Crystal record: AgCu3Ga2 (P3m1)

AgCu3Ga2 was derived from AgCu3Al2 (P3m1; itself made from Cu by substitution) by replacing Al by Ga.

We optimised the atoms and lattice with plane-wave r2SCAN in our DFT code, keeping the symmetry. For comparison we relaxed it with PBEsol (our DFT code).

Computing times, on virtual CPUs of a shared AMD EPYC server
Method | k-points | One run
r2SCAN (our DFT code) | 14×14×3 | 80 s on 1 CPU
PBEsol (our DFT code) | 14×14×3 | 46 s on 1 CPU
r2SCAN-L (VASP) | 14×14×3 | not given
SCAN (VASP) | 14×14×3 | not given
HSE06 (our DFT code) | 11×11×3 | 59 s on 4 CPUs
One run is the wall time to compute the 6-atom cell from scratch, at fixed geometry with those k-points, plus any analysis of its bands, orbitals and charges, which differs between methods.

The plasma energy is the unscreened one, from the bands' slopes on the Fermi surface, which was sampled on a fine grid of its own, and not on the k-mesh. It is not the plasmon's energy, which is shifted by transitions between bands. Among metals that have been measured, Drude fits to optical data mostly come within 10% of such values for simple and noble metals. They are up to about 40% lower for transition metals and their compounds, and lower still for strongly correlated ones. The mean over directions is a root mean square. The resistivity is only the part that phonons cause in a perfect, ordered crystal, by the Boltzmann equation with harmonic phonons and no thermal expansion. In tests, half of 74 compounds measured 1.1 to 2 times r2SCAN's value, or 1.2 to 2.1 times PBEsol's, in part from their defects. A quarter measured more, carbides often several times as much, and a few about a third less than was computed. The mean over directions is the inverse of the mean conductivity, and is near a polycrystal's value.

{"space_group": "P3m1 (No. 156)", "abc_angstrom": [2.758, 2.758, 12.687], "angles": [90, 90, 120], "sites": [["Ga", "1a", 0, 0, 0.007], ["Ga", "1a", 0, 0, 0.4833], ["Cu", "1b", 0.3333, 0.6667, 0.1674], ["Cu", "1c", 0.6667, 0.3333, 0.3223], ["Cu", "1c", 0.6667, 0.3333, 0.8476], ["Ag", "1b", 0.3333, 0.6667, 0.6725]]}

Formation energy (eV/atom): r2SCAN gives 0.060, PBEsol gives 0.021
Volume per atom (Å³): r2SCAN gives 13.93, PBEsol gives 13.71
Resistivity from phonons at 300 K (mean over directions), in μΩ cm: r2SCAN gives 8.21, PBEsol gives 7.53
Drude plasma energy (mean over directions), in eV: r2SCAN gives 8.28, PBEsol gives 8.14

It has no band gap in r2SCAN. It has none in HSE06 either.

At 0 K, r2SCAN finds no imaginary vibration in a supercell of 300 atoms. In r2SCAN it is unstable against its elements.